Relaxed structures: ZrMoS4

In ZrMoS4, a fraction x of the Zr atoms was replaced by Hf. Every composition used one cell of 12 atoms with 2 of these sites, and the atoms and the lattice relaxed.

ZrMoS4 (Cm), relaxed in r2SCAN+D3(BJ) (VASP):
{"group": "Cm", "cell": {"a": 5.824, "b": 3.361, "c": 12.332, "beta": 99.06}, "sites": [["Mo", "2a", 0.4997, 0, 0.4996], ["S", "2a", 0.2895, 0, 0.8682], ["S", "2a", 0.2921, 0.5, 0.3768], ["S", "2a", 0.374, 0.5, 0.6223], ["S", "2a", 0.3781, 0, 0.1339], ["Zr", "2a", 0.0007, 0, 0.0013]]}

ZrMoS4 (Cm), relaxed in PBE+D3(BJ) (VASP):
{"group": "Cm", "cell": {"a": 5.781, "b": 3.335, "c": 12.033, "beta": 99.22}, "sites": [["Mo", "2a", 0.4999, 0, 0.4996], ["S", "2a", 0.2878, 0, 0.8636], ["S", "2a", 0.2909, 0.5, 0.3729], ["S", "2a", 0.3754, 0.5, 0.626], ["S", "2a", 0.3794, 0, 0.1384], ["Zr", "2a", 0.0008, 0, 0.0014]]}

HfZrMo2S8 (Pm), relaxed in PBE+D3(BJ) (VASP):
{"group": "Pm", "cell": {"a": 5.772, "b": 3.328, "c": 12.045, "beta": 99.19}, "sites": [["Hf", "1b", 0.5014, 0.5, 0.0014], ["Mo", "1a", 0.4997, 0, 0.4995], ["Mo", "1b", 0.9998, 0.5, 0.4996], ["S", "1a", 0.2906, 0, 0.8651], ["S", "1a", 0.3812, 0, 0.1371], ["S", "1a", 0.7908, 0, 0.3729], ["S", "1a", 0.8752, 0, 0.626], ["S", "1b", 0.2907, 0.5, 0.3728], ["S", "1b", 0.3753, 0.5, 0.626], ["S", "1b", 0.7858, 0.5, 0.8641], ["S", "1b", 0.8771, 0.5, 0.138], ["Zr", "1a", 0.0004, 0, 0.0014]]}

HfMoS4 (Cm), relaxed in r2SCAN+D3(BJ) (VASP):
{"group": "Cm", "cell": {"a": 5.793, "b": 3.343, "c": 12.352, "beta": 99.0}, "sites": [["Hf", "2a", 0.4994, 0.5, 0.9987], ["Mo", "2a", 0.0002, 0.5, 0.5005], ["S", "2a", 0.1227, 0.5, 0.8681], ["S", "2a", 0.1259, 0, 0.3776], ["S", "2a", 0.208, 0, 0.6235], ["S", "2a", 0.2099, 0.5, 0.1296]]}

HfMoS4 (Cm), relaxed in PBE+D3(BJ) (VASP):
{"group": "Cm", "cell": {"a": 5.762, "b": 3.323, "c": 12.056, "beta": 99.18}, "sites": [["Hf", "2a", 0.499, 0.5, 0.9986], ["Mo", "2a", 0.0003, 0.5, 0.5005], ["S", "2a", 0.1211, 0.5, 0.8633], ["S", "2a", 0.1248, 0, 0.374], ["S", "2a", 0.2093, 0, 0.6272], ["S", "2a", 0.2115, 0.5, 0.1344]]}
